Crystal record: Tm9Ni7Zn12In2 (Fm-3m)

The starting structure is that of Zr9Co7In14 (Fm-3m), with Zr replaced by Tm, Co replaced by Ni, and the In on one of its sites replaced by Zn.

VASP relaxed the atoms and the lattice in PBE, with PBE PAW potentials (Ni_pv, Zn, In_d, Tm_3), a 520 eV cutoff, Gaussian smearing of 0.1 eV and 4×4×4 k-points along the computed cell's own vectors. The spins are collinear and spin–orbit coupling is left out, so no moment has an orbital part. An atom's moment is the part within a sphere round it, so the atoms' moments needn't add up to the cell's.

Computing times, on virtual CPUs of a shared Intel Xeon server
Method | k-points | Work | Runs | Total CPU time
PBE (VASP) | 4×4×4 | 1 cell of 30 atoms, relaxed | 4 | 5.8 h
A total includes any relaxation, mostly from another method's geometry, and further runs for band edges, spin states, other properties or references, whose cells and meshes can differ.

A machine-learned potential finds that the relaxed structure, once disturbed, distorts and gains about 61 meV per atom or more. The 4f electrons of Tm are frozen in the core, as in Tm³⁺, so no computed moment includes theirs. By Hund's rules the free ion has 7 μB, from spin and orbit together, and a crystal's field can lower that. The PBE formation energy is against the pure elements, each relaxed by the same method, and has no fitted corrections. In a test on known compounds, such values lay typically 0.05 eV per atom from measured enthalpies, and over 0.18 in one case of ten. It doesn't show whether the crystal is stable against other compounds.

Property | Method and value
Net spin moment of the 30-atom cell, without the 4f electrons of Tm | PBE gives 0.00 μB
Formation energy | PBE gives −0.305 eV/atom
Volume | PBE gives 18.86 Å³ per atom

In PBE the state given has no atom with a moment of 0.1 μB or more, and no gap or one of under 0.1 eV. Its spins started with sizes of 1.5 μB on Ni. The crystal was first relaxed from a start with parallel spins, and two other patterns of signs were then tried at that geometry. Both ended with much the same moments as the first. An order that wasn't tried may lie lower. The relaxation kept the symmetry of the atoms and their starting spins. Any distortions of under 0.02 Å were then averaged out.

The crystal is cubic, Fm-3m (No. 225), with a = 13.130 Å. These and the sites are of the conventional cell, and the computed one has 30 atoms.

Element | Site | Position | Spin moment in PBE, without the 4f electrons of Tm (μB)
Ni | 24e | 0, 0, 0.2463 | 0.00
Ni | 4a | 0, 0, 0 | 0.00
Zn | 48i | 0, 0.1729, 0.3271 | 0.00
In | 8c | 1/4, 1/4, 1/4 | 0.00
Tm | 32f | 0.1236, 0.1236, 0.1236 | 0.00
Tm | 4b | 0, 0, 1/2 | 0.00